Orthorhombic Ca2MgHgN2I2 from first principles

Ca2MgHgN2I2 was derived from Mg3CdN2I2 (Cmm2; itself made from CdZn3Se4 by substitution) by replacing 66.7% of the Mg by Ca in an ordered pattern, then replacing Cd by Hg.

Method
PBEsol: plane-wave DFT (VASP), gave the structure
HSE06@PBE: hybrid DFT (GPAW), at the PBEsol geometry
PET-OMat-S: machine-learned potential, relaxed for itself

Computing times, on virtual CPUs of a shared server
Method | k-points | One run
PBEsol (VASP) | 5×5×4 | not given
GLLB-SC (GPAW) | 5×5×4 | 4.2 min on 2 CPUs
MS2 (VASP) | 5×5×4 | not given
HSE06@PBE (GPAW) | 3×3×2 | 96 s on 4 CPUs
PET-OMat-S | n/a | under 1 s on 1 CPU
One run is the wall time to compute the 8-atom cell from scratch, at fixed geometry with those k-points, plus any analysis of its bands, orbitals and charges, which differs between methods.

Spin-orbit coupling is left out of the properties listed below, though the crystal holds Hg and I. The formation energy's elemental references include the I2 molecule.

Properties
Property | PBEsol | HSE06@PBE | PET-OMat-S
Band gap (eV) | 0.81 | 1.91 | n/a
Formation energy (eV/atom) | −0.731 | n/a | −0.677
Volume per atom (Å³) | 25.67 | n/a | 26.94
Harmonic-mean electron mass (m_e) | 0.395 | n/a | n/a

In PBEsol the gap is direct; the valence edge is mainly N p. GLLB-SC in the program GPAW disagrees on the band gap, giving 2.51 eV. Local-orbital PBEsol+D3 in the program SIESTA disagrees on the formation energy, giving −0.937 eV/atom.

Stability
At 0 K, PET-OMat-S finds almost no stiffness against one strain.

Structure
data_Ca2MgHgN2I2
_symmetry_space_group_name_H-M 'Cmm2'
_symmetry_Int_Tables_number 35
_cell_length_a 7.651
_cell_length_b 8.051
_cell_length_c 6.668
_cell_angle_alpha 90
_cell_angle_beta 90
_cell_angle_gamma 90
loop_
_atom_site_label
_atom_site_fract_x
_atom_site_fract_y
_atom_site_fract_z
N1 0.2711 0 0.2289
Mg1 0 0.5 0.0689
Ca1 0.25 0.25 0.3983
Hg1 0 0 0.1636
I1 0 0.2456 0.7566

Ca has 2 I at 3.06 and 2 N at 2.31 Å; Mg has 2 I at 2.92 and 2 N at 2.05 Å.